Relaxed structures: SnMoS3Se

In SnMoS3Se, every Mo atom was replaced by W or Re. Each began in the structure of SnMoS3Se, and the atoms and the lattice relaxed within its symmetry.

SnMoS3Se (C2/m), relaxed in r2SCAN+D3(BJ) (VASP):
{"group": "C2/m", "cell": {"a": 24.764, "b": 3.405, "c": 6.242, "beta": 104.05}, "sites": [["Mo", "4i", 0.1258, 0, 0.7867], ["S", "4i", 0.065, 0, 0.427], ["S", "4i", 0.188, 0.5, 0.9907], ["S", "4i", 0.1941, 0, 0.5629], ["Se", "4i", 0.0574, 0.5, 0.8697], ["Sn", "4i", 0.1317, 0.5, 0.3022]]}

SnMoS3Se (C2/m), relaxed in rev-vdW-DF2 (VASP):
{"group": "C2/m", "cell": {"a": 24.186, "b": 3.406, "c": 6.375, "beta": 104.49}, "sites": [["Mo", "4i", 0.1257, 0, 0.7809], ["S", "4i", 0.0624, 0, 0.4308], ["S", "4i", 0.1893, 0.5, 0.984], ["S", "4i", 0.1963, 0, 0.5707], ["Se", "4i", 0.055, 0.5, 0.8647], ["Sn", "4i", 0.1314, 0.5, 0.2977]]}

SnWS3Se (C2/m), relaxed in rev-vdW-DF2 (VASP):
{"group": "C2/m", "cell": {"a": 24.472, "b": 3.4, "c": 6.447, "beta": 104.28}, "sites": [["S", "4i", 0.0633, 0, 0.4381], ["S", "4i", 0.189, 0.5, 0.9803], ["S", "4i", 0.1958, 0, 0.5742], ["Se", "4i", 0.0562, 0.5, 0.867], ["Sn", "4i", 0.1315, 0.5, 0.2983], ["W", "4i", 0.126, 0, 0.7804]]}

SnReS3Se (C2/m), relaxed in rev-vdW-DF2 (VASP):
{"group": "C2/m", "cell": {"a": 24.265, "b": 3.349, "c": 6.383, "beta": 104.45}, "sites": [["Re", "4i", 0.1262, 0, 0.786], ["S", "4i", 0.0627, 0, 0.4388], ["S", "4i", 0.1881, 0.5, 0.9937], ["S", "4i", 0.1964, 0, 0.5797], ["Se", "4i", 0.0572, 0.5, 0.8755], ["Sn", "4i", 0.1316, 0.5, 0.3075]]}
